Computed properties of Mo16AgAu (C2/m)

This crystal was built from Ta8Au (I4/mmm) by replacing 50% of the Au by Ag in an ordered pattern, then replacing Ta by Mo.

Method
Structure relaxed by r2SCAN in a DFT program. Also run on that structure: the hybrid HSE06. Relaxed separately: PBEsol.

Computing times, on virtual CPUs of a shared AMD EPYC server
Method | k-points | One run
r2SCAN | 5×5×5 | 1.9 min on 2 CPUs
PBEsol | 5×5×5 | 2.2 min on 1 CPU
HSE06 | 5×5×5 | 3.8 min on 12 CPUs
One run is the wall time to compute the 18-atom cell from scratch, at fixed geometry with those k-points, plus any analysis of its bands, orbitals and charges, which differs between methods.

HSE06 tends to make a metal's bands too wide and its moments too large, so a GGA is often nearer to measurement. The density of states is a broadened average over interpolated bands, and can be 20% or more from the value at the Fermi level itself.

Structure
data_Mo16AgAu
_symmetry_space_group_name_H-M 'C2/m'
_symmetry_Int_Tables_number 12
_cell_length_a 10.022
_cell_length_b 9.507
_cell_length_c 6.336
_cell_angle_alpha 90
_cell_angle_beta 108.56
_cell_angle_gamma 90
loop_
_atom_site_label
_atom_site_fract_x
_atom_site_fract_y
_atom_site_fract_z
Mo1 0.3272 0.3269 0.1631
Mo2 0.1738 0.1735 0.3371
Mo3 0 0.3333 0
Mo4 0 0.3339 0.5
Mo5 0.3333 0 0.6662
Mo6 0.3336 0 0.1667
Ag1 0 0 0
Au1 0 0 0.5

Properties
Property | Method and value
Formation energy (eV/atom) | r2SCAN gives 0.198, PBEsol gives 0.180
Volume per atom (Å³) | r2SCAN gives 15.90, PBEsol gives 15.56
Bulk modulus (GPa) | PBEsol gives 253
Density of states within 0.4 eV of E_F (states/eV per atom) | r2SCAN gives 0.81, HSE06 gives 0.66, PBEsol gives 0.86
Shear modulus (GPa) | PBEsol gives 69
Debye temperature from elasticity (K) | PBEsol gives 338

It has no band gap in r2SCAN, and the states at the Fermi level are mainly Mo d. It has none in HSE06 either. The machine-learned potential PET-MAD-S 1.6 disagrees on the bulk modulus, giving 182 GPa.

Stability
At 0 K, PBEsol finds no imaginary vibration at the zone centre. In r2SCAN it is unstable against its elements.